Relaxed structures: AgCu3O8

In AgCu3O8, every Cu atom was replaced by Li or Au. Each began in the structure of AgCu3O8, and the atoms and the lattice relaxed within its symmetry.

AgAu3O8 (Amm2), held on the lattice of AgCu3O8, relaxed in PBE+D3(BJ) (VASP):
{"group": "Amm2", "cell": {"a": 8.978, "b": 2.885, "c": 9.843}, "sites": [["Ag", "2a", 0, 0, 0.1431], ["Au", "2b", 0.5, 0, 0.138], ["Au", "4c", 0.2447, 0, 0.8584], ["O", "2a", 0, 0, 0.5018], ["O", "2a", 0, 0, 0.7881], ["O", "2b", 0.5, 0, 0.501], ["O", "2b", 0.5, 0, 0.7805], ["O", "4c", 0.2231, 0, 0.4959], ["O", "4c", 0.256, 0, 0.2194]]}
